Relaxed structures: Fe2B

Films of Fe2B with (101) faces were cut to different thicknesses. Each has the bulk's composition, and bare surfaces. The in-plane lattice was held at the bulk's, and all atoms relaxed.

The (101) surface of Fe2B (I4/mcm), 4.8 Å film, spin-polarized, relaxed in PBEsol (VASP):
9
Lattice="4.0941 0.0006 0 -1.0567 3.9553 0 0 0 16.7511" pbc="T T F"
Fe 0.547 1.665 6.588
B -0.485 3.541 6.877
Fe 2.575 0.111 7.035
Fe 2.593 2.187 8.022
B 0.544 2.757 8.376
Fe 0.521 0.634 8.729
Fe 2.614 0.082 9.716
B 1.566 1.966 9.874
Fe -0.512 2.478 10.163

The (101) surface of Fe2B (I4/mcm), 6.4 Å film, spin-polarized, relaxed in PBEsol (VASP):
12
Lattice="4.0941 0.0006 0 -1.0567 3.9553 0 0 0 18.3556" pbc="T T F"
Fe 0.518 1.655 6.569
B -0.485 3.509 6.875
Fe 2.583 0.084 7.022
Fe 2.579 2.169 8.072
B 0.526 2.756 8.381
Fe 0.542 0.632 8.661
Fe 2.63 0.076 9.694
B 1.59 1.908 9.975
Fe -0.464 2.495 10.284
Fe 0.589 0.624 11.334
B 2.6 1.155 11.481
Fe 1.597 3.009 11.787

The (101) surface of Fe2B (I4/mcm), 8.0 Å film, spin-polarized, relaxed in PBEsol (VASP):
15
Lattice="4.0941 0.0006 0 -1.0567 3.9553 0 0 0 19.9601" pbc="T T F"
Fe 0.535 1.668 6.586
B -0.479 3.522 6.877
Fe 2.587 0.098 7.043
Fe 2.592 2.177 8.062
B 0.542 2.756 8.398
Fe 0.546 0.634 8.67
Fe 2.641 0.08 9.722
B 1.59 1.931 9.98
Fe -0.469 2.468 10.239
Fe 0.606 0.588 11.29
B 2.658 1.131 11.562
Fe 1.569 2.963 11.898
Fe -0.438 2.421 12.917
B 3.662 0.344 13.083
Fe 1.609 0.844 13.374
